Relaxed structures: Mg2HfZrRh4

In Mg2HfZrRh4, one Hf atom in 4 was replaced by Ti, Y or Ta. All runs used one cell of 32 atoms, in which the atoms and the lattice relaxed.

Mg2HfZrRh4 (P4/mmm), relaxed in PBEsol:
{"group": "P4/mmm", "cell": {"a": 4.463, "c": 6.318}, "sites": [["Hf", "1b", 0, 0, 0.5], ["Mg", "1a", 0, 0, 0], ["Mg", "1d", 0.5, 0.5, 0.5], ["Rh", "4i", 0, 0.5, 0.2516], ["Zr", "1c", 0.5, 0.5, 0]]}

Mg2HfZrRh4 (P4/mmm), relaxed in r2SCAN+rVV10:
{"group": "P4/mmm", "cell": {"a": 4.473, "c": 6.331}, "sites": [["Hf", "1b", 0, 0, 0.5], ["Mg", "1a", 0, 0, 0], ["Mg", "1d", 0.5, 0.5, 0.5], ["Rh", "4i", 0, 0.5, 0.2519], ["Zr", "1c", 0.5, 0.5, 0]]}

Mg2HfZrRh4 (P4/mmm), relaxed in HSE06:
{"group": "P4/mmm", "cell": {"a": 4.477, "c": 6.332}, "sites": [["Hf", "1b", 0, 0, 0.5], ["Mg", "1a", 0, 0, 0], ["Mg", "1d", 0.5, 0.5, 0.5], ["Rh", "4i", 0, 0.5, 0.2512], ["Zr", "1c", 0.5, 0.5, 0]]}

Mg2HfZrRh4 (P4/mmm), relaxed in HISS:
{"group": "P4/mmm", "cell": {"a": 4.466, "c": 6.317}, "sites": [["Hf", "1b", 0, 0, 0.5], ["Mg", "1a", 0, 0, 0], ["Mg", "1d", 0.5, 0.5, 0.5], ["Rh", "4i", 0, 0.5, 0.2513], ["Zr", "1c", 0.5, 0.5, 0]]}

Ti substituting for Hf in Mg2HfZrRh4 (P4/mmm), 1 in 4, relaxed in r2SCAN:
{"group": "I4/mmm", "cell": {"a": 8.941, "c": 12.661}, "sites": [["Hf", "2b", 0, 0, 0.5], ["Hf", "4c", 0, 0.5, 0], ["Mg", "4d", 0, 0.5, 0.25], ["Mg", "4e", 0, 0, 0.2486], ["Mg", "8h", 0.2487, 0.2487, 0], ["Rh", "16n", 0, 0.246, 0.1221], ["Rh", "16n", 0, 0.2499, 0.376], ["Ti", "2a", 0, 0, 0], ["Zr", "8f", 0.25, 0.25, 0.25]]}

Ti substituting for Hf in Mg2HfZrRh4 (P4/mmm), 1 in 4, relaxed in PBEsol:
{"group": "I4/mmm", "cell": {"a": 8.894, "c": 12.598}, "sites": [["Hf", "2b", 0, 0, 0.5], ["Hf", "4c", 0, 0.5, 0], ["Mg", "4d", 0, 0.5, 0.25], ["Mg", "4e", 0, 0, 0.2488], ["Mg", "8h", 0.2488, 0.2488, 0], ["Rh", "16n", 0, 0.2459, 0.1222], ["Rh", "16n", 0, 0.2499, 0.3758], ["Ti", "2a", 0, 0, 0], ["Zr", "8f", 0.25, 0.25, 0.25]]}

Ti substituting for Hf in Mg2HfZrRh4 (P4/mmm), 1 in 4, relaxed in r2SCAN+rVV10:
{"group": "I4/mmm", "cell": {"a": 8.913, "c": 12.622}, "sites": [["Hf", "2b", 0, 0, 0.5], ["Hf", "4c", 0, 0.5, 0], ["Mg", "4d", 0, 0.5, 0.25], ["Mg", "4e", 0, 0, 0.2487], ["Mg", "8h", 0.2487, 0.2487, 0], ["Rh", "16n", 0, 0.246, 0.1221], ["Rh", "16n", 0, 0.2499, 0.376], ["Ti", "2a", 0, 0, 0], ["Zr", "8f", 0.25, 0.25, 0.25]]}

Ti substituting for Hf in Mg2HfZrRh4 (P4/mmm), 1 in 4, relaxed in HSE06:
{"group": "I4/mmm", "cell": {"a": 8.918, "c": 12.619}, "sites": [["Hf", "2b", 0, 0, 0.5], ["Hf", "4c", 0, 0.5, 0], ["Mg", "4d", 0, 0.5, 0.25], ["Mg", "4e", 0, 0, 0.2485], ["Mg", "8h", 0.2485, 0.2485, 0], ["Rh", "16n", 0, 0.2458, 0.1223], ["Rh", "16n", 0, 0.2499, 0.3757], ["Ti", "2a", 0, 0, 0], ["Zr", "8f", 0.25, 0.25, 0.25]]}

Y substituting for Hf in Mg2HfZrRh4 (P4/mmm), 1 in 4, relaxed in r2SCAN:
{"group": "I4/mmm", "cell": {"a": 9.012, "c": 12.741}, "sites": [["Hf", "2a", 0, 0, 0], ["Hf", "4c", 0, 0.5, 0], ["Mg", "4d", 0, 0.5, 0.25], ["Mg", "4e", 0, 0, 0.2491], ["Mg", "8h", 0.2491, 0.2491, 0], ["Rh", "16n", 0, 0.2495, 0.1238], ["Rh", "16n", 0, 0.2567, 0.3728], ["Y", "2b", 0, 0, 0.5], ["Zr", "8f", 0.25, 0.25, 0.25]]}

Y substituting for Hf in Mg2HfZrRh4 (P4/mmm), 1 in 4, relaxed in PBEsol:
{"group": "I4/mmm", "cell": {"a": 8.963, "c": 12.671}, "sites": [["Hf", "2a", 0, 0, 0], ["Hf", "4c", 0, 0.5, 0], ["Mg", "4d", 0, 0.5, 0.25], ["Mg", "4e", 0, 0, 0.2494], ["Mg", "8h", 0.2495, 0.2495, 0], ["Rh", "16n", 0, 0.2496, 0.124], ["Rh", "16n", 0, 0.2563, 0.3727], ["Y", "2b", 0, 0, 0.5], ["Zr", "8f", 0.25, 0.25, 0.25]]}

Y substituting for Hf in Mg2HfZrRh4 (P4/mmm), 1 in 4, relaxed in r2SCAN+rVV10:
{"group": "I4/mmm", "cell": {"a": 8.983, "c": 12.7}, "sites": [["Hf", "2a", 0, 0, 0], ["Hf", "4c", 0, 0.5, 0], ["Mg", "4d", 0, 0.5, 0.25], ["Mg", "4e", 0, 0, 0.2492], ["Mg", "8h", 0.2492, 0.2492, 0], ["Rh", "16n", 0, 0.2495, 0.1238], ["Rh", "16n", 0, 0.2565, 0.3728], ["Y", "2b", 0, 0, 0.5], ["Zr", "8f", 0.25, 0.25, 0.25]]}

Y substituting for Hf in Mg2HfZrRh4 (P4/mmm), 1 in 4, relaxed in HSE06:
{"group": "I4/mmm", "cell": {"a": 8.988, "c": 12.709}, "sites": [["Hf", "2a", 0, 0, 0], ["Hf", "4c", 0, 0.5, 0], ["Mg", "4d", 0, 0.5, 0.25], ["Mg", "4e", 0, 0, 0.2493], ["Mg", "8h", 0.2493, 0.2493, 0], ["Rh", "16n", 0, 0.2495, 0.1242], ["Rh", "16n", 0, 0.2564, 0.3725], ["Y", "2b", 0, 0, 0.5], ["Zr", "8f", 0.25, 0.25, 0.25]]}

Ta substituting for Hf in Mg2HfZrRh4 (P4/mmm), 1 in 4, relaxed in r2SCAN:
{"group": "I4/mmm", "cell": {"a": 8.957, "c": 12.686}, "sites": [["Hf", "2b", 0, 0, 0.5], ["Hf", "4c", 0, 0.5, 0], ["Mg", "4d", 0, 0.5, 0.25], ["Mg", "4e", 0, 0, 0.25], ["Mg", "8h", 0.25, 0.25, 0.5], ["Rh", "16n", 0, 0.2458, 0.1219], ["Rh", "16n", 0, 0.2505, 0.3758], ["Ta", "2a", 0, 0, 0], ["Zr", "8f", 0.25, 0.25, 0.25]]}

Ta substituting for Hf in Mg2HfZrRh4 (P4/mmm), 1 in 4, relaxed in PBEsol:
{"group": "I4/mmm", "cell": {"a": 8.911, "c": 12.621}, "sites": [["Hf", "2b", 0, 0, 0.5], ["Hf", "4c", 0, 0.5, 0], ["Mg", "4d", 0, 0.5, 0.25], ["Mg", "4e", 0, 0, 0.2501], ["Mg", "8h", 0.2499, 0.2499, 0.5], ["Rh", "16n", 0, 0.2459, 0.1221], ["Rh", "16n", 0, 0.2505, 0.3756], ["Ta", "2a", 0, 0, 0], ["Zr", "8f", 0.25, 0.25, 0.25]]}

Ta substituting for Hf in Mg2HfZrRh4 (P4/mmm), 1 in 4, relaxed in r2SCAN+rVV10:
{"group": "I4/mmm", "cell": {"a": 8.929, "c": 12.647}, "sites": [["Hf", "2b", 0, 0, 0.5], ["Hf", "4c", 0, 0.5, 0], ["Mg", "4d", 0, 0.5, 0.25], ["Mg", "4e", 0, 0, 0.25], ["Mg", "8h", 0.2499, 0.2499, 0.5], ["Rh", "16n", 0, 0.2459, 0.122], ["Rh", "16n", 0, 0.2505, 0.3758], ["Ta", "2a", 0, 0, 0], ["Zr", "8f", 0.25, 0.25, 0.25]]}

Ta substituting for Hf in Mg2HfZrRh4 (P4/mmm), 1 in 4, relaxed in HSE06:
{"group": "I4/mmm", "cell": {"a": 8.934, "c": 12.647}, "sites": [["Hf", "2b", 0, 0, 0.5], ["Hf", "4c", 0, 0.5, 0], ["Mg", "4d", 0, 0.5, 0.25], ["Mg", "4e", 0, 0, 0.2499], ["Mg", "8h", 0.25, 0.25, 0], ["Rh", "16n", 0, 0.2457, 0.1222], ["Rh", "16n", 0, 0.2505, 0.3754], ["Ta", "2a", 0, 0, 0], ["Zr", "8f", 0.25, 0.25, 0.25]]}

Ta substituting for Hf in Mg2HfZrRh4 (P4/mmm), 1 in 4, relaxed in HISS:
{"group": "I4/mmm", "cell": {"a": 8.911, "c": 12.615}, "sites": [["Hf", "2b", 0, 0, 0.5], ["Hf", "4c", 0, 0.5, 0], ["Mg", "4d", 0, 0.5, 0.25], ["Mg", "4e", 0, 0, 0.2499], ["Mg", "8h", 0.2499, 0.2499, 0], ["Rh", "16n", 0, 0.2457, 0.1221], ["Rh", "16n", 0, 0.2504, 0.3755], ["Ta", "2a", 0, 0, 0], ["Zr", "8f", 0.25, 0.25, 0.25]]}
